Relaxed structures: SrCuP

In SrCuP, one P atom in 8 was replaced by S, As or Sn. All runs used one cell of 24 atoms, in which the atoms and the lattice relaxed.

SrCuP (P63/mmc), relaxed in r2SCAN (VASP):
{"group": "P6_3/mmc", "cell": {"a": 4.106, "c": 8.517}, "sites": [["Cu", "2d", "1/3", "2/3", 0.75], ["P", "2c", "1/3", "2/3", 0.25], ["Sr", "2a", 0, 0, 0]]}

S substituting for P in SrCuP (P63/mmc), 1 in 8, relaxed in r2SCAN (VASP):
{"group": "P-6m2", "cell": {"a": 8.169, "c": 8.613}, "sites": [["Cu", "1a", 0, 0, 0], ["Cu", "1d", "1/3", "2/3", 0.5], ["Cu", "3j", 0.0008, 0.5004, 0], ["Cu", "3k", 0.3524, 0.1762, 0.5], ["P", "1c", "1/3", "2/3", 0], ["P", "3j", 0.332, 0.166, 0], ["P", "3k", 0.0034, 0.5017, 0.5], ["S", "1b", 0, 0, 0.5], ["Sr", "2i", "2/3", "1/3", 0.243], ["Sr", "6n", 0.1672, 0.3344, 0.2477]]}

S substituting for P in SrCuP (P63/mmc), 1 in 8, relaxed in PBEsol (GPAW):
{"group": "P-6m2", "cell": {"a": 8.109, "c": 8.525}, "sites": [["Cu", "1a", 0, 0, 0], ["Cu", "1d", "1/3", "2/3", 0.5], ["Cu", "3j", 0.0003, 0.5002, 0], ["Cu", "3k", 0.3465, 0.1733, 0.5], ["P", "1c", "1/3", "2/3", 0], ["P", "3j", 0.3323, 0.1661, 0], ["P", "3k", 0.0031, 0.5016, 0.5], ["S", "1b", 0, 0, 0.5], ["Sr", "2i", "2/3", "1/3", 0.2447], ["Sr", "6n", 0.1674, 0.3348, 0.2474]]}

As substituting for P in SrCuP (P63/mmc), 1 in 8, relaxed in r2SCAN (VASP):
{"group": "P-6m2", "cell": {"a": 8.248, "c": 8.526}, "sites": [["As", "1b", 0, 0, 0.5], ["Cu", "1a", 0, 0, 0], ["Cu", "1d", "1/3", "2/3", 0.5], ["Cu", "3j", 0.5, 0.0001, 0], ["Cu", "3k", 0.3443, 0.1721, 0.5], ["P", "1c", "1/3", "2/3", 0], ["P", "3j", 0.3331, 0.1666, 0], ["P", "3k", 0.0004, 0.5002, 0.5], ["Sr", "2i", "2/3", "1/3", 0.248], ["Sr", "6n", 0.1672, 0.3344, 0.2493]]}

As substituting for P in SrCuP (P63/mmc), 1 in 8, relaxed in PBEsol (GPAW):
{"group": "P-6m2", "cell": {"a": 8.186, "c": 8.449}, "sites": [["As", "1b", 0, 0, 0.5], ["Cu", "1a", 0, 0, 0], ["Cu", "1d", "1/3", "2/3", 0.5], ["Cu", "3j", 0.5001, 0.0002, 0], ["Cu", "3k", 0.3438, 0.1719, 0.5], ["P", "1c", "1/3", "2/3", 0], ["P", "3j", 0.3331, 0.1666, 0], ["P", "3k", 0.0007, 0.5003, 0.5], ["Sr", "2i", "2/3", "1/3", 0.2481], ["Sr", "6n", 0.1673, 0.3346, 0.2491]]}

Sn substituting for P in SrCuP (P63/mmc), 1 in 8, relaxed in r2SCAN (VASP):
{"group": "P-6m2", "cell": {"a": 8.289, "c": 8.672}, "sites": [["Cu", "1a", 0, 0, 0], ["Cu", "1d", "1/3", "2/3", 0.5], ["Cu", "3j", 0.5012, 0.0023, 0], ["Cu", "3k", 0.3562, 0.1781, 0.5], ["P", "1c", "1/3", "2/3", 0], ["P", "3j", 0.3342, 0.1671, 0], ["P", "3k", 0.0014, 0.5007, 0.5], ["Sn", "1b", 0, 0, 0.5], ["Sr", "2i", "2/3", "1/3", 0.2455], ["Sr", "6n", 0.1689, 0.3378, 0.2438]]}

Sn substituting for P in SrCuP (P63/mmc), 1 in 8, relaxed in PBEsol (GPAW):
{"group": "P-6m2", "cell": {"a": 8.234, "c": 8.571}, "sites": [["Cu", "1a", 0, 0, 0], ["Cu", "1d", "1/3", "2/3", 0.5], ["Cu", "3j", 0.5011, 0.0023, 0], ["Cu", "3k", 0.3558, 0.1779, 0.5], ["P", "1c", "1/3", "2/3", 0], ["P", "3j", 0.334, 0.167, 0], ["P", "3k", 0.002, 0.501, 0.5], ["Sn", "1b", 0, 0, 0.5], ["Sr", "2i", "2/3", "1/3", 0.2458], ["Sr", "6n", 0.169, 0.3381, 0.2438]]}
